Relaxed structures: ZnS

Biaxial strain was applied to ZnS in the (0001) plane. Positive strain is tensile. The atoms and the rest of the lattice relaxed, so that the only stress is the imposed one.

ZnS (P63mc), +1.2% biaxial strain in the (0001) plane, relaxed in PBEsol (VASP):
{"group": "P6_3mc", "cell": {"a": 3.832, "c": 12.302}, "sites": [["S", "2a", 0, 0, 0.1881], ["S", "2b", "1/3", "2/3", 0.4385], ["Zn", "2a", 0, 0, 0.4992], ["Zn", "2b", "1/3", "2/3", 0.2492]]}

ZnS (P63mc), +1.2% biaxial strain in the (0001) plane, relaxed in LDA (SIESTA):
{"group": "P6_3mc", "cell": {"a": 3.819, "c": 12.253}, "sites": [["S", "2a", 0, 0, 0.1882], ["S", "2b", "1/3", "2/3", 0.4386], ["Zn", "2a", 0, 0, 0.499], ["Zn", "2b", "1/3", "2/3", 0.2492]]}

ZnS (P63mc), +2.4% biaxial strain in the (0001) plane, relaxed in PBEsol (VASP):
{"group": "P6_3mc", "cell": {"a": 3.877, "c": 12.214}, "sites": [["S", "2a", 0, 0, 0.1889], ["S", "2b", "1/3", "2/3", 0.4394], ["Zn", "2a", 0, 0, 0.4984], ["Zn", "2b", "1/3", "2/3", 0.2484]]}

ZnS (P63mc), +2.4% biaxial strain in the (0001) plane, relaxed in LDA (SIESTA):
{"group": "P6_3mc", "cell": {"a": 3.864, "c": 12.157}, "sites": [["S", "2a", 0, 0, 0.189], ["S", "2b", "1/3", "2/3", 0.4395], ["Zn", "2a", 0, 0, 0.4981], ["Zn", "2b", "1/3", "2/3", 0.2483]]}

ZnS (P63mc), +3.6% biaxial strain in the (0001) plane, relaxed in PBEsol (VASP):
{"group": "P6_3mc", "cell": {"a": 3.923, "c": 12.129}, "sites": [["S", "2a", 0, 0, 0.1896], ["S", "2b", "1/3", "2/3", 0.4402], ["Zn", "2a", 0, 0, 0.4975], ["Zn", "2b", "1/3", "2/3", 0.2477]]}

ZnS (P63mc), +3.6% biaxial strain in the (0001) plane, relaxed in LDA (SIESTA):
{"group": "P6_3mc", "cell": {"a": 3.909, "c": 12.061}, "sites": [["S", "2a", 0, 0, 0.1899], ["S", "2b", "1/3", "2/3", 0.4405], ["Zn", "2a", 0, 0, 0.4971], ["Zn", "2b", "1/3", "2/3", 0.2475]]}

ZnS (P63mc), +3.6% biaxial strain in the (0001) plane, other dimensions held, relaxed in PBEsol (VASP):
{"group": "P6_3mc", "cell": {"a": 3.923, "c": 12.397}, "sites": [["S", "2a", 0, 0, 0.1886], ["S", "2b", "1/3", "2/3", 0.439], ["Zn", "2a", 0, 0, 0.4986], ["Zn", "2b", "1/3", "2/3", 0.2487]]}

ZnS (P63mc), +3.6% biaxial strain in the (0001) plane, other dimensions held, relaxed in LDA (SIESTA):
{"group": "P6_3mc", "cell": {"a": 3.909, "c": 12.35}, "sites": [["S", "2a", 0, 0, 0.1887], ["S", "2b", "1/3", "2/3", 0.4391], ["Zn", "2a", 0, 0, 0.4985], ["Zn", "2b", "1/3", "2/3", 0.2487]]}
